Relaxed structures: Cu3Se2

Hydrostatic pressure was applied to Cu3Se2. The atoms and the lattice relaxed at each pressure.

Cu3Se2 (R32), relaxed in r2SCAN+SOC:
{"group": "R32", "cell": {"a": 6.265, "c": 7.416}, "sites": [["Cu", "9d", 0, 0.2462, 0], ["Se", "6c", 0, 0, 0.2666]]}

Cu3Se2 (R32), relaxed in HISS:
{"group": "R32", "cell": {"a": 6.392, "c": 7.219}, "sites": [["Cu", "9d", 0, 0.2486, 0], ["Se", "6c", 0, 0, 0.2662]]}

Cu3Se2 (R32), at 4 GPa, relaxed in r2SCAN:
{"group": "R32", "cell": {"a": 6.179, "c": 7.281}, "sites": [["Cu", "9d", 0, 0.2439, 0], ["Se", "6c", 0, 0, 0.2718]]}

Cu3Se2 (R32), at 4 GPa, relaxed in PBEsol:
{"group": "R32", "cell": {"a": 6.14, "c": 7.13}, "sites": [["Cu", "9d", 0, 0.2421, 0], ["Se", "6c", 0, 0, 0.278]]}

Cu3Se2 (R32), at 4 GPa, relaxed in r2SCAN+SOC:
{"group": "R32", "cell": {"a": 6.181, "c": 7.275}, "sites": [["Cu", "9d", 0, 0.2439, 0], ["Se", "6c", 0, 0, 0.2719]]}

Cu3Se2 (R32), at 4 GPa, relaxed in HSE06:
{"group": "R32", "cell": {"a": 6.29, "c": 7.125}, "sites": [["Cu", "9d", 0, 0.2455, 0], ["Se", "6c", 0, 0, 0.2731]]}

Cu3Se2 (R32), at 4 GPa, relaxed in HISS:
{"group": "R32", "cell": {"a": 6.297, "c": 7.079}, "sites": [["Cu", "9d", 0, 0.2462, 0], ["Se", "6c", 0, 0, 0.2723]]}

Cu3Se2 (R32), at 8 GPa, relaxed in r2SCAN:
{"group": "R32", "cell": {"a": 6.11, "c": 7.172}, "sites": [["Cu", "9d", 0, 0.2423, 0], ["Se", "6c", 0, 0, 0.2759]]}

Cu3Se2 (R32), at 8 GPa, relaxed in PBEsol:
{"group": "R32", "cell": {"a": 6.066, "c": 7.053}, "sites": [["Cu", "9d", 0, 0.2405, 0], ["Se", "6c", 0, 0, 0.2819]]}

Cu3Se2 (R32), at 8 GPa, relaxed in r2SCAN+SOC:
{"group": "R32", "cell": {"a": 6.112, "c": 7.168}, "sites": [["Cu", "9d", 0, 0.2424, 0], ["Se", "6c", 0, 0, 0.2759]]}

Cu3Se2 (R32), at 8 GPa, relaxed in HSE06:
{"group": "R32", "cell": {"a": 6.213, "c": 7.014}, "sites": [["Cu", "9d", 0, 0.2439, 0], ["Se", "6c", 0, 0, 0.2776]]}

Cu3Se2 (R32), at 8 GPa, relaxed in HISS:
{"group": "R32", "cell": {"a": 6.22, "c": 6.971}, "sites": [["Cu", "9d", 0, 0.2444, 0], ["Se", "6c", 0, 0, 0.2769]]}

Cu3Se2 (R32), at 12 GPa, relaxed in r2SCAN:
{"group": "R32", "cell": {"a": 6.05, "c": 7.086}, "sites": [["Cu", "9d", 0, 0.2412, 0], ["Se", "6c", 0, 0, 0.279]]}

Cu3Se2 (R32), at 12 GPa, relaxed in PBEsol:
{"group": "R32", "cell": {"a": 6.01, "c": 6.975}, "sites": [["Cu", "9d", 0, 0.2397, 0], ["Se", "6c", 0, 0, 0.2845]]}

Cu3Se2 (R32), at 12 GPa, relaxed in r2SCAN+SOC:
{"group": "R32", "cell": {"a": 6.052, "c": 7.082}, "sites": [["Cu", "9d", 0, 0.2412, 0], ["Se", "6c", 0, 0, 0.279]]}

Cu3Se2 (R32), at 12 GPa, relaxed in HSE06:
{"group": "R32", "cell": {"a": 6.15, "c": 6.916}, "sites": [["Cu", "9d", 0, 0.2425, 0], ["Se", "6c", 0, 0, 0.2816]]}

Cu3Se2 (R32), at 12 GPa, relaxed in HISS:
{"group": "R32", "cell": {"a": 6.151, "c": 6.894}, "sites": [["Cu", "9d", 0, 0.2431, 0], ["Se", "6c", 0, 0, 0.2803]]}

Cu3Se2 (R32), at 16 GPa, relaxed in r2SCAN:
{"group": "R32", "cell": {"a": 5.998, "c": 7.011}, "sites": [["Cu", "9d", 0, 0.2403, 0], ["Se", "6c", 0, 0, 0.2817]]}

Cu3Se2 (R32), at 16 GPa, relaxed in PBEsol:
{"group": "R32", "cell": {"a": 5.959, "c": 6.913}, "sites": [["Cu", "9d", 0, 0.239, 0], ["Se", "6c", 0, 0, 0.2868]]}

Cu3Se2 (R32), at 16 GPa, relaxed in r2SCAN+SOC:
{"group": "R32", "cell": {"a": 5.999, "c": 7.009}, "sites": [["Cu", "9d", 0, 0.2403, 0], ["Se", "6c", 0, 0, 0.2817]]}

Cu3Se2 (R32), at 16 GPa, relaxed in HSE06:
{"group": "R32", "cell": {"a": 6.09, "c": 6.847}, "sites": [["Cu", "9d", 0, 0.2414, 0], ["Se", "6c", 0, 0, 0.2845]]}

Cu3Se2 (R32), at 16 GPa, relaxed in HISS:
{"group": "R32", "cell": {"a": 6.091, "c": 6.829}, "sites": [["Cu", "9d", 0, 0.2421, 0], ["Se", "6c", 0, 0, 0.283]]}
